Relaxed structures: WMo3S6Te2

Biaxial strain was applied to WMo3S6Te2 in the (010) plane. Positive strain is tensile. Indices refer to the conventional cell of the ordered crystal (Imm2). The atoms and the rest of the lattice relaxed, so that the only stress is the imposed one.

WMo3S6Te2 (Imm2), relaxed in rev-vdW-DF2 (Quantum ESPRESSO):
{"group": "Imm2", "cell": {"a": 3.256, "b": 26.48, "c": 5.599}, "sites": [["Mo", "2a", 0, 0, 0.3322], ["Mo", "4d", 0, 0.2503, 0.6659], ["S", "4d", 0, 0.0583, 0.667], ["S", "4d", 0, 0.1935, 0.3336], ["S", "4d", 0, 0.4413, 0.6678], ["Te", "4d", 0, 0.3247, 0.332], ["W", "2b", 0, 0.5, 0.3354]]}

WMo3S6Te2 (Imm2), -3% biaxial strain in the (010) plane, relaxed in r2SCAN+D3(BJ) (VASP):
{"group": "Imm2", "cell": {"a": 3.153, "b": 26.737, "c": 5.429}, "sites": [["Mo", "2a", 0, 0, 0.3332], ["Mo", "4d", 0, 0.2503, 0.6648], ["S", "4d", 0, 0.0584, 0.6677], ["S", "4d", 0, 0.193, 0.3327], ["S", "4d", 0, 0.4412, 0.6688], ["Te", "4d", 0, 0.3245, 0.3313], ["W", "2b", 0, 0.5, 0.3362]]}

WMo3S6Te2 (Imm2), -3% biaxial strain in the (010) plane, relaxed in rev-vdW-DF2 (Quantum ESPRESSO):
{"group": "Imm2", "cell": {"a": 3.158, "b": 26.874, "c": 5.431}, "sites": [["Mo", "2a", 0, 0, 0.3327], ["Mo", "4d", 0, 0.2504, 0.6654], ["S", "4d", 0, 0.0587, 0.6668], ["S", "4d", 0, 0.1928, 0.3331], ["S", "4d", 0, 0.441, 0.6687], ["Te", "4d", 0, 0.3253, 0.3319], ["W", "2b", 0, 0.5, 0.3354]]}

WMo3S6Te2 (Imm2), -1.5% biaxial strain in the (010) plane, relaxed in r2SCAN+D3(BJ) (VASP):
{"group": "Imm2", "cell": {"a": 3.202, "b": 26.564, "c": 5.513}, "sites": [["Mo", "2a", 0, 0, 0.6672], ["Mo", "4d", 0, 0.2502, 0.3348], ["S", "4d", 0, 0.0582, 0.3323], ["S", "4d", 0, 0.1934, 0.667], ["S", "4d", 0, 0.4415, 0.3318], ["Te", "4d", 0, 0.3242, 0.6684], ["W", "2b", 0, 0.5, 0.664]]}

WMo3S6Te2 (Imm2), -1.5% biaxial strain in the (010) plane, relaxed in rev-vdW-DF2 (Quantum ESPRESSO):
{"group": "Imm2", "cell": {"a": 3.207, "b": 26.667, "c": 5.515}, "sites": [["Mo", "2a", 0, 0, 0.6677], ["Mo", "4d", 0, 0.2503, 0.3342], ["S", "4d", 0, 0.0585, 0.3333], ["S", "4d", 0, 0.1932, 0.6665], ["S", "4d", 0, 0.4411, 0.3318], ["Te", "4d", 0, 0.325, 0.668], ["W", "2b", 0, 0.5, 0.6647]]}

WMo3S6Te2 (Imm2), +1.5% biaxial strain in the (010) plane, relaxed in r2SCAN+D3(BJ) (VASP):
{"group": "Imm2", "cell": {"a": 3.299, "b": 26.235, "c": 5.681}, "sites": [["Mo", "2a", 0, 0, 0.3318], ["Mo", "4d", 0, 0.2502, 0.6659], ["S", "4d", 0, 0.0577, 0.6676], ["S", "4d", 0, 0.1942, 0.3338], ["S", "4d", 0, 0.4419, 0.6669], ["Te", "4d", 0, 0.3236, 0.332], ["W", "2b", 0, 0.5, 0.3356]]}

WMo3S6Te2 (Imm2), +1.5% biaxial strain in the (010) plane, relaxed in rev-vdW-DF2 (Quantum ESPRESSO):
{"group": "Imm2", "cell": {"a": 3.304, "b": 26.305, "c": 5.683}, "sites": [["Mo", "2a", 0, 0, 0.3319], ["Mo", "4d", 0, 0.2503, 0.666], ["S", "4d", 0, 0.0581, 0.6672], ["S", "4d", 0, 0.1938, 0.3338], ["S", "4d", 0, 0.4415, 0.6674], ["Te", "4d", 0, 0.3245, 0.332], ["W", "2b", 0, 0.5, 0.3354]]}

WMo3S6Te2 (Imm2), +3% biaxial strain in the (010) plane, relaxed in r2SCAN+D3(BJ) (VASP):
{"group": "Imm2", "cell": {"a": 3.348, "b": 26.08, "c": 5.765}, "sites": [["Mo", "2a", 0, 0, 0.3321], ["Mo", "4d", 0, 0.2502, 0.6655], ["S", "4d", 0, 0.0575, 0.6685], ["S", "4d", 0, 0.1945, 0.3335], ["S", "4d", 0, 0.442, 0.6669], ["Te", "4d", 0, 0.3234, 0.3314], ["W", "2b", 0, 0.5, 0.3363]]}

WMo3S6Te2 (Imm2), +3% biaxial strain in the (010) plane, relaxed in rev-vdW-DF2 (Quantum ESPRESSO):
{"group": "Imm2", "cell": {"a": 3.353, "b": 26.115, "c": 5.767}, "sites": [["Mo", "2a", 0, 0, 0.6683], ["Mo", "4d", 0, 0.2503, 0.3338], ["S", "4d", 0, 0.058, 0.3326], ["S", "4d", 0, 0.1941, 0.666], ["S", "4d", 0, 0.4416, 0.3331], ["Te", "4d", 0, 0.3243, 0.6681], ["W", "2b", 0, 0.5, 0.6646]]}

WMo3S6Te2 (Imm2), +3% biaxial strain in the (010) plane, other dimensions held, relaxed in r2SCAN+D3(BJ) (VASP):
{"group": "Imm2", "cell": {"a": 3.348, "b": 26.398, "c": 5.765}, "sites": [["Mo", "2a", 0, 0, 0.3327], ["Mo", "4d", 0, 0.2501, 0.6649], ["S", "4d", 0, 0.0569, 0.6692], ["S", "4d", 0, 0.1952, 0.3327], ["S", "4d", 0, 0.4427, 0.6673], ["Te", "4d", 0, 0.3227, 0.3311], ["W", "2b", 0, 0.5, 0.3368]]}

WMo3S6Te2 (Imm2), +3% biaxial strain in the (010) plane, other dimensions held, relaxed in rev-vdW-DF2 (Quantum ESPRESSO):
{"group": "Imm2", "cell": {"a": 3.353, "b": 26.481, "c": 5.767}, "sites": [["Mo", "2a", 0, 0, 0.6677], ["Mo", "4d", 0, 0.2502, 0.3344], ["S", "4d", 0, 0.0573, 0.3319], ["S", "4d", 0, 0.1949, 0.6667], ["S", "4d", 0, 0.4424, 0.3327], ["Te", "4d", 0, 0.3234, 0.6684], ["W", "2b", 0, 0.5, 0.6641]]}
